Computed properties of Y6Ga2SeS11 (Cm)

This crystal was built from Y3GaS6 (Cmc21) by replacing 8.33% of the S by Se in an ordered pattern.

Structure relaxed by HSE06 in the program VASP. Relaxed separately: r2SCAN (VASP) and the machine-learned potential MACE-MPA-0.

Computing times, on virtual CPUs of a shared AMD EPYC server
Method | k-points | One run
HSE06 (VASP) | 2×2×2 | not given
r2SCAN (VASP) | 3×3×4 | not given
GLLB-SC (GPAW) | 3×3×4 | 2.8 min on 4 CPUs
MACE-MPA-0 | n/a | under 1 s on 1 CPU
One run is the wall time to compute the 20-atom cell from scratch, at fixed geometry with those k-points, plus any analysis of its bands, orbitals and charges, which differs between methods. Semilocal runs correct the energies, forces and stresses of HSE06 (VASP) for a coarse k-mesh, and a single run's time leaves them out.

The formation energy's elemental references include the S8 molecule. The HSE06 k-mesh is coarse, which can put its gap about 0.1 eV off.

data_Y6Ga2SeS11
_symmetry_space_group_name_H-M 'Cm'
_symmetry_Int_Tables_number 8
_cell_length_a 13.312
_cell_length_b 10.687
_cell_length_c 6.477
_cell_angle_alpha 90
_cell_angle_beta 90.16
_cell_angle_gamma 90
loop_
_atom_site_label
_atom_site_fract_x
_atom_site_fract_y
_atom_site_fract_z
Se1 0.7201 0 0.7776
S1 0.2843 0 0.2753
S2 0.5394 0 0.2748
S3 0.4584 0 0.7721
S4 0.471 0.3378 0.7911
S5 0.0292 0.1625 0.2878
S6 0.2678 0.3339 0.31
S7 0.2326 0.1641 0.8021
Ga1 0.6995 0 0.1411
Ga2 0.2999 0 0.6251
Y1 0.9045 0 0.4969
Y2 0.099 0 0.998
Y3 0.0979 0.3123 0.5844
Y4 0.3988 0.1855 0.0844

Band gap (eV): HSE06 gives 3.01, r2SCAN gives 2.43
Formation energy (eV/atom): HSE06 gives −1.941, r2SCAN gives −2.018, MACE-MPA-0 gives −1.733
Volume per atom (Å³): HSE06 gives 23.04, r2SCAN gives 23.17, MACE-MPA-0 gives 23.42
Bulk modulus (GPa): MACE-MPA-0 gives 62

In HSE06 the gap is nearly direct; the valence edge is mainly S p; the conduction edge is mainly Y d. mTASK in the program VASP has no result, as it failed a test of convergence.

At 0 K, MACE-MPA-0 finds no imaginary vibration in a supercell of 40 atoms.